Orthorhombic Cs2Fe4Se3S from first principles

This crystal was built from CsCo2Se2 (I4/mmm) by replacing 25% of the Se by S in an ordered pattern, then replacing Co by Fe.

PBEsol: plane-wave DFT, gave the structure
HSE06: hybrid DFT, relaxed for itself
SevenNet-l3i5: machine-learned potential, relaxed for itself

Computing times, on virtual CPUs of a shared AMD EPYC server
Method | k-points | One run
PBEsol | 6×6×6 | 79 s on 1 CPU
r2SCAN | 6×6×6 | 83 s on 1 CPU
HSE06 | 6×6×6 | 4.4 min on 12 CPUs
SevenNet-l3i5 | n/a | under 1 s on 1 CPU
PBEsol+DMFT (w2dynamics) | 8×6×8 | not given
One run is the wall time to compute the 10-atom cell from scratch, at fixed geometry with those k-points, plus any analysis of its bands, orbitals and charges, which differs between methods. DMFT's k-points and times are for primitive cells, which can have fewer atoms, and one run covers its bands and all the iterations of its loop.

The properties listed below are for a state with no moment on Fe. The formation energy's elemental references include the S8 molecule. HSE06 tends to make a metal's bands too wide and its moments too large, so a GGA is often nearer to measurement. The density of states is a broadened average over interpolated bands, and can be 20% or more from the value at the Fermi level itself.

data_Cs2Fe4Se3S
_symmetry_space_group_name_H-M 'Amm2'
_symmetry_Int_Tables_number 38
_cell_length_a 5.314
_cell_length_b 5.314
_cell_length_c 14.197
_cell_angle_alpha 90
_cell_angle_beta 90
_cell_angle_gamma 90
loop_
_atom_site_label
_atom_site_fract_x
_atom_site_fract_y
_atom_site_fract_z
Fe1 0.2458 0.2459 0.253
S1 0 0 0.3304
Se1 0.5 0 0.8418
Se2 0.5 0 0.161
Se3 0 0 0.6609
Cs1 0 0 0.9968
Cs2 0.5 0 0.4971

Property | PBEsol | HSE06 | SevenNet-l3i5
Formation energy (eV/atom) | −0.598 | 0.051 | −0.538
Volume per atom (Å³) | 20.04 | 20.44 | 21.24
Bulk modulus (GPa) | 62 | n/a | 46
Density of states at E_F (states/eV per atom) | 0.41 | 0.25 | n/a
Shear modulus (GPa) | 43 | n/a | 28
Debye temperature from elasticity (K) | 318 | n/a | 257

It has no band gap in PBEsol, and the states at the Fermi level are mainly Fe d. It has none in HSE06 either. Dynamical mean-field theory (PBEsol+DMFT in w2dynamics; U = 6.6 eV and J = 0.82 eV on Fe d; a static U of 3 eV on S p and 3 eV on Se p) describes the paramagnet at 600 K. Such results depend on U and J, and some true Mott insulators stay metals. The paramagnet is a Fermi liquid. It has a mass enhancement of 1.6 and no large unscreened d moment.

At 0 K, PBEsol finds no imaginary vibration at the zone centre.